Relaxed structures: Cd4Se3Te

In strained Cd4Se3Te, one Se atom in 12 (site 1 of 3) was replaced by P or I. All runs used one cell of 32 atoms, in which the atoms and the lattice normal to the strained plane relaxed.

Cd4Se3Te (P3m1), under +2.4% of biaxial strain in the (0001) plane, relaxed in PBE (Quantum ESPRESSO):
{"group": "P3m1", "cell": {"a": 4.568, "c": 14.303}, "sites": [["Cd", "1a", 0, 0, 0.2521], ["Cd", "1a", 0, 0, 0.7363], ["Cd", "1b", "1/3", "2/3", 0.0102], ["Cd", "1b", "1/3", "2/3", 0.494], ["Se", "1a", 0, 0, 0.4406], ["Se", "1b", "1/3", "2/3", 0.1984], ["Se", "1b", "1/3", "2/3", 0.6826], ["Te", "1a", 0, 0, 0.9375]]}

P substituting for Se (site 1 of 3) in Cd4Se3Te (P3m1), under +2.4% of biaxial strain in the (0001) plane, 1 in 12, spin-polarized, relaxed in PBE (Quantum ESPRESSO):
{"group": "P3m1", "cell": {"a": 9.136, "c": 14.278}, "sites": [["Cd", "1a", 0, 0, 0.2625], ["Cd", "1a", 0, 0, 0.7344], ["Cd", "1b", "1/3", "2/3", 0.0134], ["Cd", "1b", "1/3", "2/3", 0.4893], ["Cd", "3d", 0.3127, 0.1564, 0.4899], ["Cd", "3d", 0.3344, 0.1672, 0.012], ["Cd", "3d", 0.5001, 0.0001, 0.7324], ["Cd", "3d", 0.5011, 0.0022, 0.2552], ["P", "1a", 0, 0, 0.4402], ["Se", "1b", "1/3", "2/3", 0.2004], ["Se", "1b", "1/3", "2/3", 0.6809], ["Se", "3d", 0.3332, 0.1666, 0.6819], ["Se", "3d", 0.3334, 0.1667, 0.1986], ["Se", "3d", 0.5013, 0.0026, 0.4432], ["Te", "1a", 0, 0, 0.9375], ["Te", "3d", 0.0007, 0.5004, 0.9363]]}

I substituting for Se (site 1 of 3) in Cd4Se3Te (P3m1), under +2.4% of biaxial strain in the (0001) plane, 1 in 12, relaxed in PBE (Quantum ESPRESSO):
{"group": "P3m1", "cell": {"a": 9.136, "c": 14.562}, "sites": [["Cd", "1a", 0, 0, 0.2243], ["Cd", "1a", 0, 0, 0.7373], ["Cd", "1b", "1/3", "2/3", 0.0124], ["Cd", "1b", "1/3", "2/3", 0.5012], ["Cd", "3d", 0.0013, 0.5007, 0.2489], ["Cd", "3d", 0.0015, 0.5008, 0.7404], ["Cd", "3d", 0.3345, 0.1673, 0.009], ["Cd", "3d", 0.3724, 0.1862, 0.5037], ["I", "1a", 0, 0, 0.4385], ["Se", "1b", "1/3", "2/3", 0.1977], ["Se", "1b", "1/3", "2/3", 0.685], ["Se", "3d", 0.0034, 0.5017, 0.4372], ["Se", "3d", 0.3352, 0.1676, 0.6854], ["Se", "3d", 0.3364, 0.1682, 0.195], ["Te", "1a", 0, 0, 0.937], ["Te", "3d", 0.0015, 0.5008, 0.9383]]}
